Relaxed structures: NbW2Mo8

One point defect at a time was put into NbW2Mo8: W vacancy; Nb-on-W antisite; C interstitial. The perfect cell has 33 atoms. Its lattice was held, and the atoms relaxed.

A neutral W vacancy in NbW2Mo8 (C2/m), 33-atom cell, relaxed in r2SCAN:
32
Lattice="3.4555 0 -5.9695 6.527 -6.7129 0.0132 -6.527 -6.7129 -0.0132" pbc="T T T"
Nb -3.04 -6.713 -5.965
Mo 0.73 -8.931 -5.407
Mo 7.28 -6.713 -5.415
Mo 0.73 -4.495 -5.407
Mo 4.623 -11.18 -4.871
Mo 4.629 -6.713 -4.866
Mo 4.623 -2.246 -4.871
Mo 1.931 -11.193 -4.33
Mo 1.899 -6.713 -4.346
Mo 1.931 -2.233 -4.33
W 5.751 -8.957 -3.789
W 5.751 -4.469 -3.789
Mo 3.055 -8.937 -3.246
Mo -3.455 -6.713 -3.233
Mo 3.055 -4.489 -3.246
Mo 0.385 -8.928 -2.732
Mo 6.924 -6.713 -2.711
Mo 0.385 -4.497 -2.732
W -2.284 -8.938 -2.199
W 4.232 -6.713 -2.16
W -2.284 -4.488 -2.199
Mo 1.536 -11.173 -1.632
Mo 1.512 -6.713 -1.648
Mo 1.536 -2.253 -1.632
Mo -1.174 -11.186 -1.092
Mo -1.181 -6.713 -1.115
Mo -1.174 -2.239 -1.092
Mo 2.717 -8.952 -0.552
Mo -3.796 -6.713 -0.552
Mo 2.717 -4.474 -0.552
Nb -0.005 -8.947 -0.006
Nb -0.005 -4.479 -0.006

A neutral W vacancy in NbW2Mo8 (C2/m), 33-atom cell, relaxed in PBEsol:
32
Lattice="3.4328 0 -5.9329 6.4816 -6.6701 0.0117 -6.4816 -6.6701 -0.0117" pbc="T T T"
Nb -3.017 -6.67 -5.926
Mo 0.729 -8.876 -5.377
Mo 7.234 -6.67 -5.383
Mo 0.729 -4.464 -5.377
Mo 4.592 -11.114 -4.842
Mo 4.594 -6.67 -4.838
Mo 4.592 -2.226 -4.842
Mo 1.918 -11.121 -4.305
Mo 1.883 -6.67 -4.322
Mo 1.918 -2.219 -4.305
W 5.714 -8.9 -3.766
W 5.714 -4.44 -3.766
Mo 3.033 -8.881 -3.228
Mo -3.429 -6.67 -3.213
Mo 3.033 -4.459 -3.228
Mo 0.383 -8.868 -2.716
Mo 6.878 -6.67 -2.694
Mo 0.383 -4.472 -2.716
W -2.27 -8.882 -2.183
W -2.27 -4.459 -2.183
W 4.2 -6.67 -2.148
Mo 1.527 -11.102 -1.62
Mo 1.503 -6.67 -1.638
Mo 1.527 -2.238 -1.62
Mo -1.162 -11.116 -1.084
Mo -1.17 -6.67 -1.107
Mo -1.162 -2.224 -1.084
Mo 2.695 -8.894 -0.547
Mo -3.773 -6.67 -0.545
Mo 2.695 -4.447 -0.547
Nb -0.005 -8.891 -0.006
Nb -0.005 -4.45 -0.006

A neutral Nb-on-W antisite in NbW2Mo8 (C2/m), 33-atom cell, relaxed in r2SCAN:
33
Lattice="3.4555 0 -5.9695 6.527 -6.7129 0.0132 -6.527 -6.7129 -0.0132" pbc="T T T"
Nb 3.458 -8.956 -5.968
Nb 3.458 -4.469 -5.968
Mo 0.749 -8.962 -5.425
Mo 7.277 -6.713 -5.408
Mo 0.749 -4.463 -5.425
Mo 4.616 -11.173 -4.879
Mo 4.624 -6.713 -4.869
Mo 4.616 -2.252 -4.879
Mo 1.92 -11.191 -4.334
Mo 1.936 -6.713 -4.343
Mo 1.92 -2.235 -4.334
W 5.751 -8.947 -3.789
Nb -0.775 -6.713 -3.801
W 5.751 -4.478 -3.789
Mo -3.478 -6.713 -3.251
Mo 3.067 -8.947 -3.247
Mo 3.067 -4.478 -3.247
Mo 0.396 -8.964 -2.717
Mo 6.916 -6.713 -2.715
Mo 0.396 -4.461 -2.717
W -2.297 -8.961 -2.177
W 4.23 -6.713 -2.167
W -2.297 -4.464 -2.177
Mo 1.533 -11.181 -1.639
Mo 1.54 -6.713 -1.628
Mo 1.533 -2.245 -1.639
Mo -1.17 -11.194 -1.099
Mo -1.171 -6.713 -1.08
Mo -1.17 -2.232 -1.099
Mo -3.818 -6.713 -0.576
Mo 2.709 -8.944 -0.544
Mo 2.709 -4.481 -0.544
Nb 6.524 -6.713 0.005

A neutral Nb-on-W antisite in NbW2Mo8 (C2/m), 33-atom cell, relaxed in PBEsol:
33
Lattice="3.4328 0 -5.9329 6.4816 -6.6701 0.0117 -6.4816 -6.6701 -0.0117" pbc="T T T"
Nb 3.435 -8.899 -5.931
Nb 3.435 -4.441 -5.931
Mo 0.747 -8.905 -5.392
Mo 7.23 -6.67 -5.376
Mo 0.747 -4.436 -5.392
Mo 4.585 -11.104 -4.851
Mo 4.585 -2.236 -4.851
Mo 4.591 -6.67 -4.842
Mo 1.907 -11.119 -4.307
Mo 1.921 -6.67 -4.316
Mo 1.907 -2.221 -4.307
W 5.713 -8.891 -3.767
Nb -0.767 -6.67 -3.778
W 5.713 -4.449 -3.767
Mo 3.045 -8.891 -3.229
Mo -3.451 -6.67 -3.232
Mo 3.045 -4.45 -3.229
Mo 0.394 -8.905 -2.699
Mo 6.87 -6.67 -2.697
Mo 0.394 -4.435 -2.699
W -2.282 -8.903 -2.163
W 4.199 -6.67 -2.154
W -2.282 -4.437 -2.163
Mo 1.524 -11.11 -1.628
Mo 1.53 -6.67 -1.618
Mo 1.524 -2.23 -1.628
Mo -1.16 -11.122 -1.09
Mo -1.161 -6.67 -1.073
Mo -1.16 -2.218 -1.09
Mo -3.793 -6.67 -0.569
Mo 2.688 -8.887 -0.541
Mo 2.688 -4.453 -0.541
Nb 6.479 -6.67 0.004

A neutral C interstitial in NbW2Mo8 (C2/m), 33-atom cell, relaxed in r2SCAN:
{"group": "C2/m", "cell": {"a": 13.054, "b": 13.426, "c": 6.898, "beta": 119.95}, "sites": [["C", "2a", 0, 0, 0], ["Mo", "4i", 0.0452, 0, 0.7313], ["Mo", "4i", 0.0849, 0.5, 0.4485], ["Mo", "4i", 0.1666, 0, 0.22], ["Mo", "4i", 0.1782, 0.5, 0.9058], ["Mo", "8j", 0.0445, 0.3312, 0.7261], ["Mo", "8j", 0.0921, 0.1649, 0.4582], ["Mo", "8j", 0.1373, 0.3329, 0.1821], ["Mo", "8j", 0.1849, 0.1663, 0.9116], ["Nb", "2b", 0, 0.5, 0], ["Nb", "4g", 0, 0.1634, 0], ["W", "4i", 0.2306, 0, 0.6452], ["W", "8j", 0.2239, 0.3299, 0.6318]]}

A neutral C interstitial in NbW2Mo8 (C2/m), 33-atom cell, relaxed in PBEsol:
{"group": "C2/m", "cell": {"a": 12.963, "b": 13.34, "c": 6.854, "beta": 119.95}, "sites": [["C", "2a", 0, 0, 0], ["Mo", "4i", 0.0451, 0, 0.7328], ["Mo", "4i", 0.0847, 0.5, 0.448], ["Mo", "4i", 0.1674, 0, 0.221], ["Mo", "4i", 0.1777, 0.5, 0.906], ["Mo", "8j", 0.0445, 0.331, 0.7263], ["Mo", "8j", 0.0921, 0.1647, 0.4585], ["Mo", "8j", 0.1369, 0.3329, 0.1817], ["Mo", "8j", 0.1849, 0.1663, 0.912], ["Nb", "2b", 0, 0.5, 0], ["Nb", "4g", 0, 0.163, 0], ["W", "4i", 0.2305, 0, 0.6459], ["W", "8j", 0.2237, 0.3297, 0.6317]]}
